Crystal record: Nb3MoCo2Cu2 (P4mm)

This crystal was built from Ti3MoCo2Cu2 (P4mm; itself made from TiCu by substitution) by replacing Ti by Nb.

The geometry is from r2SCAN (our DFT code, 500 eV cutoff) under symmetry constraints. Single-point runs followed with LDA (VASP). Values from PBEsol (our DFT code) and the machine-learned potential SevenNet-l3i5 follow a separate relaxation.

Computing times, on virtual CPUs of a shared AMD EPYC server
Method | k-points | One run
r2SCAN (our DFT code) | 9×9×7 | 1.9 min on 1 CPU
PBEsol (our DFT code) | 9×9×7 | 56 s on 1 CPU
LDA (VASP) | 9×9×7 | not given
OFR2 (VASP) | 9×9×7 | not given
r2SCAN (our DFT code, second run) | 9×9×7 | 49 s on 1 CPU
SevenNet-l3i5 | n/a | under 1 s on 1 CPU
One run is the wall time to compute the 8-atom cell from scratch, at fixed geometry with those k-points, plus any analysis of its bands, orbitals and charges, which differs between methods.

The properties listed below are for a state with no moment on Co. The density of states is a broadened average over interpolated bands, and can be 20% or more from the value at the Fermi level itself.

The crystal is tetragonal (P4mm). Its primitive cell in extended XYZ format, in Å:
8
Lattice="4.4054 0 0 0 4.4054 0 0 0 5.8799" pbc="T T T"
Nb 0 2.203 3.796
Nb 2.203 2.203 1.934
Nb 2.203 0 3.796
Co 0 2.203 0.726
Co 2.203 0 0.726
Cu 2.203 2.203 5.227
Cu 0 0 5.308
Mo 0 0 2.005

Property | Method and value
Formation energy (eV/atom) | r2SCAN gives 0.184, PBEsol gives 0.107, SevenNet-l3i5 gives 0.036
Volume per atom (Å³) | r2SCAN gives 14.26, PBEsol gives 14.01, SevenNet-l3i5 gives 14.33
Density of states at E_F (states/eV per atom) | r2SCAN gives 0.96, PBEsol gives 1.04, LDA gives 1.04
Highest phonon at Γ (cm⁻¹) | PBEsol gives 244, SevenNet-l3i5 gives 246

It has no band gap in r2SCAN, and the states at the Fermi level are mainly Nb d and Co d.

At 0 K, r2SCAN finds a vibration that is very soft or unstable. In r2SCAN it is unstable against its elements.